Relaxed structures: Sc5SeS5

Films of Sc5SeS5 with (010) faces were cut to different thicknesses. Each has the bulk's composition, and bare surfaces. Indices refer to the conventional cell of the ordered crystal (P-1). The in-plane lattice was held at the bulk's, and all atoms relaxed.

The (010) surface of Sc5SeS5 (P-1), 5.5 Å film, relaxed in r2SCAN:
11
Lattice="7.4121 -0.0001 0 -0.0009 5.2488 0 0 0 16.7393" pbc="T T F"
S 0.033 2.618 6.398
S 3.595 2.619 6.398
Sc 3.798 5.243 6.682
Sc 7.241 5.242 6.682
Sc 1.814 2.618 8.37
Se 1.814 5.242 8.37
S 5.52 5.242 8.37
Sc 3.798 5.243 10.058
Sc 7.241 5.242 10.058
S 0.033 2.618 10.341
S 3.595 2.619 10.341

The (010) surface of Sc5SeS5 (P-1), 5.5 Å film, relaxed in PBEsol:
11
Lattice="7.3159 -0.0007 0 -0.0013 5.1903 0 0 0 16.7393" pbc="T T F"
S 0.017 2.588 6.42
S 3.563 2.59 6.42
Sc 3.737 5.185 6.689
Sc 7.158 5.182 6.689
Sc 1.79 2.589 8.37
Se 1.79 5.184 8.37
S 5.448 5.184 8.37
Sc 3.737 5.185 10.051
Sc 7.158 5.182 10.051
S 0.017 2.588 10.319
S 3.563 2.59 10.319

The (010) surface of Sc5SeS5 (P-1), 10.9 Å film, relaxed in r2SCAN:
22
Lattice="7.4121 -0.0001 0 -0.0009 5.2488 0 0 0 22.2126" pbc="T T F"
S 3.63 2.615 6.335
S 7.373 2.614 6.325
Sc 3.896 5.24 6.656
Sc 7.131 5.239 6.651
Sc 1.794 2.615 8.062
Se 1.796 5.239 8.251
S 5.52 5.239 8.458
S 7.402 2.615 10.139
S 3.584 2.615 10.202
Sc 3.731 5.239 10.176
Sc 7.276 5.239 10.238
Sc 1.711 2.615 12.036
Sc 5.578 2.615 11.975
S 1.858 5.239 12.01
S 5.452 5.239 12.074
S 7.334 2.615 13.755
Se 3.646 2.615 13.962
Sc 3.648 5.239 14.15
Sc 1.546 2.615 15.556
Sc 5.723 2.615 15.561
S 1.812 5.239 15.878
S 5.481 5.24 15.888

The (010) surface of Sc5SeS5 (P-1), 10.9 Å film, relaxed in PBEsol:
22
Lattice="7.3159 -0.0007 0 -0.0013 5.1903 0 0 0 22.2126" pbc="T T F"
S 3.616 2.586 6.407
S 7.262 2.584 6.395
Sc 3.814 5.181 6.725
Sc 7.074 5.179 6.714
Sc 1.782 2.586 8.139
Se 1.772 5.181 8.309
S 5.451 5.18 8.489
S 7.284 2.585 10.125
S 3.557 2.585 10.189
Sc 3.675 5.181 10.211
Sc 7.195 5.18 10.268
Sc 5.491 2.585 11.945
Sc 1.695 2.586 12.002
S 1.814 5.181 12.023
S 5.402 5.18 12.088
S 7.236 2.585 13.724
Se 3.598 2.585 13.903
Sc 3.589 5.181 14.073
Sc 1.556 2.585 15.488
Sc 5.613 2.586 15.498
S 1.754 5.18 15.806
S 5.425 5.181 15.817

The (010) surface of Sc5SeS5 (P-1), 16.4 Å film, relaxed in r2SCAN:
33
Lattice="7.4121 -0.0001 0 -0.0009 5.2488 0 0 0 27.6858" pbc="T T F"
S 3.635 2.611 6.298
S 7.365 2.611 6.294
Sc 3.875 5.236 6.628
Sc 7.142 5.235 6.63
Sc 1.797 2.611 8.022
Se 1.793 5.236 8.216
S 5.508 5.236 8.412
S 7.388 2.611 10.118
Sc 3.726 5.236 10.135
S 3.577 2.611 10.189
Sc 7.265 5.236 10.187
Sc 5.577 2.611 11.935
S 1.815 5.236 11.95
Sc 1.688 2.611 12.011
S 5.48 5.236 12.027
Se 3.628 2.612 13.843
S 7.334 2.612 13.843
Sc 3.628 5.236 13.843
Sc 5.569 2.612 15.675
S 1.776 5.236 15.659
S 5.441 5.237 15.736
Sc 1.68 2.612 15.751
S 3.68 2.612 17.497
Sc 7.403 5.237 17.499
S 7.281 2.612 17.568
Sc 3.53 5.237 17.551
S 1.748 5.237 19.273
Se 5.462 5.237 19.47
Sc 5.46 2.612 19.664
Sc 0.114 5.237 21.056
Sc 3.38 5.237 21.057
S 3.622 2.612 21.387
S 7.304 2.613 21.392

The (010) surface of Sc5SeS5 (P-1), 16.4 Å film, relaxed in PBEsol:
33
Lattice="7.3159 -0.0007 0 -0.0013 5.1903 0 0 0 27.6858" pbc="T T F"
S 3.616 2.583 6.411
S 7.256 2.581 6.408
Sc 3.807 5.178 6.728
Sc 7.073 5.176 6.73
Sc 1.783 2.582 8.137
Se 1.776 5.177 8.306
S 5.437 5.177 8.485
S 7.274 2.582 10.137
S 3.548 2.582 10.221
Sc 3.673 5.177 10.211
Sc 7.185 5.177 10.244
Sc 1.666 2.582 12.015
Sc 5.502 2.582 11.951
S 1.774 5.177 11.999
S 5.434 5.177 12.077
Se 3.581 2.582 13.843
S 7.239 2.582 13.843
Sc 3.58 5.177 13.843
S 1.727 5.178 15.609
Sc 1.66 2.583 15.735
Sc 5.496 2.582 15.67
S 5.387 5.178 15.687
Sc 7.292 5.177 17.442
S 3.615 2.582 17.465
S 7.204 2.582 17.549
Sc 3.488 5.178 17.475
S 1.724 5.178 19.201
Se 5.385 5.178 19.38
Sc 5.379 2.583 19.549
Sc 0.088 5.179 20.956
Sc 3.354 5.177 20.957
S 3.547 2.582 21.275
S 7.222 2.583 21.278
